Relaxed structures: Ti2N

Films of Ti2N with (001) faces were cut to different thicknesses. Each has the bulk's composition, and bare surfaces. The in-plane lattice was held at the bulk's, and all atoms relaxed.

The (001) surface of Ti2N (I41/amd), 6.6 Å film, relaxed in PBE (CP2K):
9
Lattice="4.1498 0 0 0 4.1498 0 0 0 17.7127" pbc="T T F"
N 2.075 0 6.515
Ti 0 0 6.725
Ti 2.075 2.075 6.856
Ti 2.075 0 8.787
Ti 0 2.075 8.926
N 2.075 2.075 8.856
Ti 2.075 2.075 10.857
Ti 0 0 10.987
N 0 2.075 11.198

The (001) surface of Ti2N (I41/amd), 8.8 Å film, relaxed in PBE (CP2K):
12
Lattice="4.1498 0 0 0 4.1498 0 0 0 19.9064" pbc="T T F"
N 2.075 0 6.502
Ti 0 0 6.699
Ti 2.075 2.075 6.845
Ti 2.075 0 8.716
N 2.075 2.075 8.88
Ti 0 2.075 8.967
Ti 2.075 2.075 10.94
N 0 2.075 11.027
Ti 0 0 11.191
Ti 0 2.075 13.061
Ti 2.075 0 13.207
N 0 0 13.404

The (001) surface of Ti2N (I41/amd), 11.0 Å film, relaxed in PBE (CP2K):
15
Lattice="4.1498 0 0 0 4.1498 0 0 0 22.1001" pbc="T T F"
N 2.075 0 6.493
Ti 0 0 6.697
Ti 2.075 2.075 6.842
Ti 2.075 0 8.715
Ti 0 2.075 8.949
N 2.075 2.075 8.868
Ti 2.075 2.075 10.89
N 0 2.075 11.05
Ti 0 0 11.21
N 0 0 13.232
Ti 0 2.075 13.151
Ti 2.075 0 13.385
Ti 0 0 15.258
Ti 2.075 2.075 15.403
N 2.075 0 15.607
